In6AlN7 (C2/m)

In6AlN7 was modelled from Sc6AlN7 (C2/m; itself made from ScN by substitution) by replacing Sc by In.

How was it computed?
The geometry is from PBE (420 eV cutoff) under symmetry constraints. Single-point runs followed with the hybrid HSE06+D3(BJ)-ATM. Values from the machine-learned potential SevenNet-l3i5 follow a separate relaxation.

Computing times, on virtual CPUs of a shared Intel Xeon (Granite Rapids) server
Method | k-points | One run
PBE | 6×6×4 | 90 s on 1 CPU
r2SCAN+rVV10 | 6×6×4 | 92 s on 1 CPU
HSE06+D3(BJ)-ATM | 4×4×2 | 98 s on 4 CPUs
SevenNet-l3i5 | n/a | under 1 s on 1 CPU
One run is the wall time to compute the 14-atom cell from scratch, at fixed geometry with those k-points, plus any analysis of its bands, orbitals and charges, which differs between methods.

A machine-learned potential finds that this structure, once disturbed, distorts and gains at least 7 meV per atom.

Where are the atoms?
The crystal is monoclinic (C2/m). Its primitive cell in POSCAR format:
In6AlN7
1.0
5.172 -2.3212 -0.0018
5.172 2.3212 -0.0018
-1.0369 0 7.2514
N Al In
7 1 6
Direct
0.8054 0.8054 0.8693
0.1946 0.1946 0.1307
0.644 0.644 0.4373
0.0676 0.0676 0.7367
0.5 0.5 0
0.9324 0.9324 0.2633
0.356 0.356 0.5627
0 0 0
0.5715 0.5715 0.7205
0.4285 0.4285 0.2795
0.859 0.859 0.575
0.2867 0.2867 0.8607
0.7133 0.7133 0.1393
0.141 0.141 0.425

What does the calculation predict?
Property | Method and value
Band gap (eV) | PBE gives 0.11, HSE06+D3(BJ)-ATM gives 1.04
Formation energy (eV/atom) | PBE gives 0.193, SevenNet-l3i5 gives 0.132
Volume per atom (Å³) | PBE gives 12.44, SevenNet-l3i5 gives 12.50
Bulk modulus (GPa) | PBE gives 164, SevenNet-l3i5 gives 143

r2SCAN+rVV10 in a DFT program disagrees on the formation energy, giving −0.152 eV/atom.

What is known of its stability?
At 0 K, PBE finds it unstable, with imaginary vibration at the zone centre (down to 245i cm⁻¹). In PBE it is unstable against its elements.